Relaxed structures: Cs2AuCuO2

In Cs2AuCuO2, one Cu atom in 6 was replaced by Zn or Pb. All runs used one cell of 36 atoms, in which the atoms and the lattice relaxed.

Zn substituting for Cu in Cs2AuCuO2 (C2/m), 1 in 6, spin-polarized, relaxed in PBEsol:
{"group": "C2/m", "cell": {"a": 14.644, "b": 17.495, "c": 10.655, "beta": 133.09}, "sites": [["Au", "4i", 0.0016, 0.5, 0.2526], ["Au", "8j", 0.0004, 0.1671, 0.2504], ["Cs", "4i", 0.1768, 0, 0.3025], ["Cs", "4i", 0.1857, 0, 0.8058], ["Cs", "8j", 0.1907, 0.3323, 0.3166], ["Cs", "8j", 0.1939, 0.3308, 0.8216], ["Cu", "2b", 0, 0.5, 0], ["Cu", "4g", 0, 0.1674, 0], ["Cu", "4h", 0, 0.1671, 0.5], ["O", "4i", 0.1273, 0.5, 0.2309], ["O", "4i", 0.1312, 0.5, 0.732], ["O", "8j", 0.1289, 0.167, 0.7317], ["O", "8j", 0.1292, 0.1673, 0.2316], ["Zn", "2d", 0, 0.5, 0.5]]}

Pb substituting for Cu in Cs2AuCuO2 (C2/m), 1 in 6, relaxed in PBEsol:
36
Lattice="-10.9742 -0.0037 -0.6507 -0.6705 -0.0021 -10.6756 5.1491 -8.6173 -5.0139" pbc="T T T"
Au -6.279 -5.77 -13.674
Cs -8.28 -2.854 -12.362
Cs -2.831 -5.813 -12.182
O -7.585 -5.779 -12.124
O -2.123 -2.921 -11.773
Cu -6.169 -5.78 -10.998
Cu -0.685 -2.927 -10.671
O -4.752 -5.781 -9.872
Cs -9.544 -0.01 -9.9
O -4.696 -0.022 -9.877
Cs -4.062 -2.851 -9.629
O 0.754 -2.92 -9.57
Cs 1.47 -5.808 -9.15
Au -6.059 -5.771 -8.324
Au -5.982 -0.039 -8.313
Au -0.524 -2.922 -8.004
Cs -2.764 -5.62 -7.158
Cs -8.06 -2.941 -7.171
O -7.253 -0.076 -6.756
Cs -2.481 -0.075 -6.77
O -7.297 -5.761 -6.727
O -1.789 -2.95 -6.43
Cu -5.836 -5.762 -5.661
Cu -5.827 -0.131 -5.646
Pb -0.353 -7.355 -5.321
Cu -0.345 -2.975 -5.332
O -4.374 -5.758 -4.597
Cs -9.18 -0.078 -4.53
O -4.403 -0.071 -4.534
O 1.097 -2.946 -4.233
Cs -3.604 -2.942 -4.139
Cs 2.071 -5.619 -3.506
Au -5.678 -0.038 -2.979
Au -0.171 -2.92 -2.661
O -6.967 -0.027 -1.419
Cs -2.134 -0.004 -1.414
